Relaxed structures: Mo2SiGe3

Biaxial strain was applied to Mo2SiGe3 in the (001) plane. Positive strain is tensile. Indices refer to the conventional cell of the ordered crystal (Pm). The atoms and the rest of the lattice relaxed, so that the only stress is the imposed one.

Mo2SiGe3 (Pm), relaxed in PBEsol (VASP):
{"group": "Pm", "cell": {"a": 6.253, "b": 3.406, "c": 8.508, "beta": 90.11}, "sites": [["Ge", "1a", 0.3618, 0, 0.4595], ["Ge", "1a", 0.4347, 0, 0.8736], ["Ge", "1a", 0.8691, 0, 0.0404], ["Ge", "1a", 0.9371, 0, 0.6333], ["Ge", "1b", 0.0594, 0.5, 0.3655], ["Ge", "1b", 0.6346, 0.5, 0.5414], ["Mo", "1a", 0.2542, 0, 0.1686], ["Mo", "1a", 0.7441, 0, 0.3245], ["Mo", "1b", 0.2487, 0.5, 0.6751], ["Mo", "1b", 0.7528, 0.5, 0.8308], ["Si", "1b", 0.1387, 0.5, 0.9611], ["Si", "1b", 0.5648, 0.5, 0.1262]]}

Mo2SiGe3 (Pm), +1% biaxial strain in the (001) plane, relaxed in r2SCAN (VASP):
{"group": "Pm", "cell": {"a": 6.341, "b": 3.463, "c": 8.493, "beta": 90.13}, "sites": [["Ge", "1a", 0.3632, 0, 0.4606], ["Ge", "1a", 0.4335, 0, 0.8742], ["Ge", "1a", 0.8705, 0, 0.0393], ["Ge", "1a", 0.9356, 0, 0.6323], ["Ge", "1b", 0.0608, 0.5, 0.3672], ["Ge", "1b", 0.6334, 0.5, 0.5403], ["Mo", "1a", 0.2548, 0, 0.1681], ["Mo", "1a", 0.7454, 0, 0.3251], ["Mo", "1b", 0.2473, 0.5, 0.6744], ["Mo", "1b", 0.7517, 0.5, 0.8313], ["Si", "1b", 0.1378, 0.5, 0.962], ["Si", "1b", 0.566, 0.5, 0.1252]]}

Mo2SiGe3 (Pm), +1% biaxial strain in the (001) plane, relaxed in PBEsol (VASP):
{"group": "Pm", "cell": {"a": 6.316, "b": 3.44, "c": 8.466, "beta": 90.12}, "sites": [["Ge", "1a", 0.3625, 0, 0.46], ["Ge", "1a", 0.4351, 0, 0.8733], ["Ge", "1a", 0.87, 0, 0.04], ["Ge", "1a", 0.9371, 0, 0.6332], ["Ge", "1b", 0.0592, 0.5, 0.3658], ["Ge", "1b", 0.6338, 0.5, 0.541], ["Mo", "1a", 0.2545, 0, 0.1683], ["Mo", "1a", 0.7446, 0, 0.325], ["Mo", "1b", 0.2479, 0.5, 0.6746], ["Mo", "1b", 0.7523, 0.5, 0.8311], ["Si", "1b", 0.1382, 0.5, 0.9615], ["Si", "1b", 0.5648, 0.5, 0.1263]]}

Mo2SiGe3 (Pm), +2% biaxial strain in the (001) plane, relaxed in r2SCAN (VASP):
{"group": "Pm", "cell": {"a": 6.403, "b": 3.497, "c": 8.455, "beta": 90.14}, "sites": [["Ge", "1a", 0.3641, 0, 0.461], ["Ge", "1a", 0.4338, 0, 0.874], ["Ge", "1a", 0.8712, 0, 0.0389], ["Ge", "1a", 0.9359, 0, 0.6322], ["Ge", "1b", 0.0606, 0.5, 0.3674], ["Ge", "1b", 0.6326, 0.5, 0.5399], ["Mo", "1a", 0.255, 0, 0.1678], ["Mo", "1a", 0.7457, 0, 0.3256], ["Mo", "1b", 0.2468, 0.5, 0.674], ["Mo", "1b", 0.7514, 0.5, 0.8316], ["Si", "1b", 0.1372, 0.5, 0.9624], ["Si", "1b", 0.5658, 0.5, 0.1252]]}

Mo2SiGe3 (Pm), +2% biaxial strain in the (001) plane, relaxed in PBEsol (VASP):
{"group": "Pm", "cell": {"a": 6.378, "b": 3.474, "c": 8.425, "beta": 90.13}, "sites": [["Ge", "1a", 0.3632, 0, 0.4605], ["Ge", "1a", 0.4355, 0, 0.873], ["Ge", "1a", 0.8709, 0, 0.0395], ["Ge", "1a", 0.9373, 0, 0.6332], ["Ge", "1b", 0.0589, 0.5, 0.366], ["Ge", "1b", 0.633, 0.5, 0.5406], ["Mo", "1a", 0.2548, 0, 0.1681], ["Mo", "1a", 0.745, 0, 0.3254], ["Mo", "1b", 0.2473, 0.5, 0.6742], ["Mo", "1b", 0.7519, 0.5, 0.8314], ["Si", "1b", 0.1377, 0.5, 0.9619], ["Si", "1b", 0.5646, 0.5, 0.1263]]}

Mo2SiGe3 (Pm), +3% biaxial strain in the (001) plane, relaxed in r2SCAN (VASP):
{"group": "Pm", "cell": {"a": 6.466, "b": 3.531, "c": 8.417, "beta": 90.15}, "sites": [["Ge", "1a", 0.3648, 0, 0.4614], ["Ge", "1a", 0.4342, 0, 0.8738], ["Ge", "1a", 0.8721, 0, 0.0385], ["Ge", "1a", 0.9361, 0, 0.6321], ["Ge", "1b", 0.0603, 0.5, 0.3676], ["Ge", "1b", 0.6319, 0.5, 0.5396], ["Mo", "1a", 0.2552, 0, 0.1676], ["Mo", "1a", 0.7459, 0, 0.326], ["Mo", "1b", 0.2463, 0.5, 0.6735], ["Mo", "1b", 0.751, 0.5, 0.832], ["Si", "1b", 0.1366, 0.5, 0.9627], ["Si", "1b", 0.5655, 0.5, 0.1251]]}

Mo2SiGe3 (Pm), +3% biaxial strain in the (001) plane, relaxed in PBEsol (VASP):
{"group": "Pm", "cell": {"a": 6.441, "b": 3.508, "c": 8.384, "beta": 90.14}, "sites": [["Ge", "1a", 0.364, 0, 0.4609], ["Ge", "1a", 0.4359, 0, 0.8728], ["Ge", "1a", 0.8717, 0, 0.0391], ["Ge", "1a", 0.9376, 0, 0.6331], ["Ge", "1b", 0.0586, 0.5, 0.3662], ["Ge", "1b", 0.6323, 0.5, 0.5402], ["Mo", "1a", 0.255, 0, 0.1678], ["Mo", "1a", 0.7452, 0, 0.3259], ["Mo", "1b", 0.2468, 0.5, 0.6737], ["Mo", "1b", 0.7515, 0.5, 0.8318], ["Si", "1b", 0.1372, 0.5, 0.9622], ["Si", "1b", 0.5643, 0.5, 0.1262]]}

Mo2SiGe3 (Pm), +3% biaxial strain in the (001) plane, other dimensions held, relaxed in r2SCAN (VASP):
{"group": "Pm", "cell": {"a": 6.466, "b": 3.531, "c": 8.533, "beta": 90.13}, "sites": [["Ge", "1a", 0.3642, 0, 0.4608], ["Ge", "1a", 0.4336, 0, 0.8737], ["Ge", "1a", 0.8711, 0, 0.0389], ["Ge", "1a", 0.9361, 0, 0.6329], ["Ge", "1b", 0.0606, 0.5, 0.367], ["Ge", "1b", 0.6328, 0.5, 0.54], ["Mo", "1a", 0.255, 0, 0.1672], ["Mo", "1a", 0.7456, 0, 0.3258], ["Mo", "1b", 0.2468, 0.5, 0.6736], ["Mo", "1b", 0.7514, 0.5, 0.8321], ["Si", "1b", 0.1371, 0.5, 0.9622], ["Si", "1b", 0.5658, 0.5, 0.1256]]}

Mo2SiGe3 (Pm), +3% biaxial strain in the (001) plane, other dimensions held, relaxed in PBEsol (VASP):
{"group": "Pm", "cell": {"a": 6.441, "b": 3.508, "c": 8.508, "beta": 90.12}, "sites": [["Ge", "1a", 0.3632, 0, 0.4603], ["Ge", "1a", 0.4354, 0, 0.8728], ["Ge", "1a", 0.8706, 0, 0.0395], ["Ge", "1a", 0.9378, 0, 0.634], ["Ge", "1b", 0.0587, 0.5, 0.3655], ["Ge", "1b", 0.6333, 0.5, 0.5407], ["Mo", "1a", 0.2547, 0, 0.1675], ["Mo", "1a", 0.7448, 0, 0.3255], ["Mo", "1b", 0.2475, 0.5, 0.674], ["Mo", "1b", 0.752, 0.5, 0.8318], ["Si", "1b", 0.1377, 0.5, 0.9617], ["Si", "1b", 0.5645, 0.5, 0.1267]]}
